Relaxed structures: Ga2ScInO6

Biaxial strain was applied to Ga2ScInO6 in the (0001) plane. Positive strain is tensile. The atoms and the rest of the lattice relaxed, so that the only stress is the imposed one.

Ga2ScInO6 (R3), -1% biaxial strain in the (0001) plane, relaxed in PBEsol:
{"group": "R3", "cell": {"a": 5.134, "c": 14.145}, "sites": [["Ga", "3a", 0, 0, 0.3509], ["Ga", "3a", 0, 0, 0.6509], ["In", "3a", 0, 0, 0.8624], ["O", "9b", 0.0226, 0.6362, 0.9197], ["O", "9b", 0.0324, 0.3557, 0.4116], ["Sc", "3a", 0, 0, 0.1419]]}

Ga2ScInO6 (R3), -2% biaxial strain in the (0001) plane, relaxed in PBEsol:
{"group": "R3", "cell": {"a": 5.082, "c": 14.273}, "sites": [["Ga", "3a", 0, 0, 0.3482], ["Ga", "3a", 0, 0, 0.65], ["In", "3a", 0, 0, 0.1382], ["O", "9b", 0.0102, 0.3115, 0.2551], ["O", "9b", 0.0531, 0.6979, 0.4136], ["Sc", "3a", 0, 0, 0.8576]]}

Ga2ScInO6 (R3), -3% biaxial strain in the (0001) plane, relaxed in PBEsol:
{"group": "R3", "cell": {"a": 5.03, "c": 14.403}, "sites": [["Ga", "3a", 0, 0, 0.3491], ["Ga", "3a", 0, 0, 0.6526], ["In", "3a", 0, 0, 0.8611], ["O", "9b", 0.0211, 0.6347, 0.9199], ["O", "9b", 0.0315, 0.3546, 0.4115], ["Sc", "3a", 0, 0, 0.1429]]}

Ga2ScInO6 (R3), -3% biaxial strain in the (0001) plane, other dimensions held, relaxed in PBEsol:
{"group": "R3", "cell": {"a": 5.03, "c": 14.021}, "sites": [["Ga", "3a", 0, 0, 0.3503], ["Ga", "3a", 0, 0, 0.6518], ["In", "3a", 0, 0, 0.8626], ["O", "9b", 0.0214, 0.6339, 0.9194], ["O", "9b", 0.0328, 0.3551, 0.4117], ["Sc", "3a", 0, 0, 0.142]]}
